Relaxed structures: Ba2ZrTiSe6

Hydrostatic pressure was applied to Ba2ZrTiSe6. The atoms and the lattice relaxed at each pressure.

Ba2ZrTiSe6 (Pmm2), at 1.5 GPa, relaxed in PBE (Quantum ESPRESSO):
{"group": "Pmm2", "cell": {"a": 5.14, "b": 10.168, "c": 5.21}, "sites": [["Ba", "2h", 0.5, 0.2457, 0.4327], ["Se", "1a", 0, 0, 0.4179], ["Se", "1b", 0, 0.5, 0.4313], ["Se", "1c", 0.5, 0, 0.9343], ["Se", "1d", 0.5, 0.5, 0.9533], ["Se", "2g", 0, 0.2421, 0.944], ["Ti", "1a", 0, 0, 0.8714], ["Zr", "1b", 0, 0.5, 0.9185]]}

Ba2ZrTiSe6 (Pmm2), at 3 GPa, relaxed in PBE (Quantum ESPRESSO):
{"group": "Pmm2", "cell": {"a": 5.103, "b": 10.1, "c": 5.162}, "sites": [["Ba", "2h", 0.5, 0.246, 0.435], ["Se", "1a", 0, 0, 0.4147], ["Se", "1b", 0, 0.5, 0.4302], ["Se", "1c", 0.5, 0, 0.9336], ["Se", "1d", 0.5, 0.5, 0.9546], ["Se", "2g", 0, 0.2422, 0.9433], ["Ti", "1a", 0, 0, 0.8721], ["Zr", "1b", 0, 0.5, 0.9182]]}

Ba2ZrTiSe6 (Pmm2), at 6 GPa, relaxed in PBE (Quantum ESPRESSO):
{"group": "Pmm2", "cell": {"a": 5.036, "b": 9.979, "c": 5.084}, "sites": [["Ba", "2h", 0.5, 0.2462, 0.4374], ["Se", "1a", 0, 0, 0.4104], ["Se", "1b", 0, 0.5, 0.4279], ["Se", "1c", 0.5, 0, 0.9329], ["Se", "1d", 0.5, 0.5, 0.958], ["Se", "2g", 0, 0.2422, 0.9434], ["Ti", "1a", 0, 0, 0.8733], ["Zr", "1b", 0, 0.5, 0.9159]]}
